Relaxed structures: WN

Shear strain was applied to WN between [0001] and [1-100]. The strain is the decrease of the right angle between them, in hundredths of a radian. Only the atoms relaxed in the strained cells.

WN (P63mc), relaxed in SCAN (VASP):
{"group": "P6_3mc", "cell": {"a": 2.871, "c": 6.455}, "sites": [["N", "2b", "1/3", "2/3", 0.467], ["W", "2b", "1/3", "2/3", 0.158]]}

WN (P63mc), +1.5% shear strain between [0001] and [1-100], relaxed in r2SCAN (VASP):
{"group": "Cm", "cell": {"a": 5.03, "b": 2.904, "c": 6.44, "beta": 90.86}, "sites": [["N", "2a", 0.1658, 0.5, 0.4676], ["N", "2a", 0.3325, 0, 0.9676], ["W", "2a", 0.1675, 0.5, 0.1574], ["W", "2a", 0.3341, 0, 0.6574]]}

WN (P63mc), +1.5% shear strain between [0001] and [1-100], relaxed in PBEsol (VASP):
{"group": "Cm", "cell": {"a": 5.005, "b": 2.89, "c": 6.413, "beta": 90.86}, "sites": [["N", "2a", 0.1657, 0.5, 0.4676], ["N", "2a", 0.3324, 0, 0.9676], ["W", "2a", 0.1676, 0.5, 0.1574], ["W", "2a", 0.3342, 0, 0.6574]]}

WN (P63mc), +3% shear strain between [0001] and [1-100], relaxed in r2SCAN (VASP):
{"group": "Cm", "cell": {"a": 5.03, "b": 2.904, "c": 6.441, "beta": 91.72}, "sites": [["N", "2a", 0.1651, 0.5, 0.4675], ["N", "2a", 0.3316, 0, 0.9675], ["W", "2a", 0.1684, 0.5, 0.1575], ["W", "2a", 0.3349, 0, 0.6575]]}

WN (P63mc), +3% shear strain between [0001] and [1-100], relaxed in PBEsol (VASP):
{"group": "Cm", "cell": {"a": 5.006, "b": 2.89, "c": 6.413, "beta": 91.72}, "sites": [["N", "2a", 0.1648, 0.5, 0.4676], ["N", "2a", 0.3314, 0, 0.9676], ["W", "2a", 0.1686, 0.5, 0.1574], ["W", "2a", 0.3352, 0, 0.6574]]}

WN (P63mc), +4.5% shear strain between [0001] and [1-100], relaxed in r2SCAN (VASP):
{"group": "Cm", "cell": {"a": 5.031, "b": 2.904, "c": 6.442, "beta": 92.58}, "sites": [["N", "2a", 0.1644, 0.5, 0.4675], ["N", "2a", 0.3308, 0, 0.9675], ["W", "2a", 0.1693, 0.5, 0.1575], ["W", "2a", 0.3356, 0, 0.6576]]}

WN (P63mc), +4.5% shear strain between [0001] and [1-100], relaxed in PBEsol (VASP):
{"group": "Cm", "cell": {"a": 5.006, "b": 2.89, "c": 6.414, "beta": 92.58}, "sites": [["N", "2a", 0.1641, 0.5, 0.4675], ["N", "2a", 0.3303, 0, 0.9675], ["W", "2a", 0.1695, 0.5, 0.1575], ["W", "2a", 0.3361, 0, 0.6575]]}

WN (P63mc), +4.5% shear strain between [0001] and [1-100], relaxed in SCAN (VASP):
{"group": "Cm", "cell": {"a": 4.975, "b": 2.871, "c": 6.456, "beta": 92.58}, "sites": [["N", "2a", 0.1642, 0.5, 0.4669], ["N", "2a", 0.3306, 0, 0.9668], ["W", "2a", 0.1694, 0.5, 0.1582], ["W", "2a", 0.3358, 0, 0.6582]]}
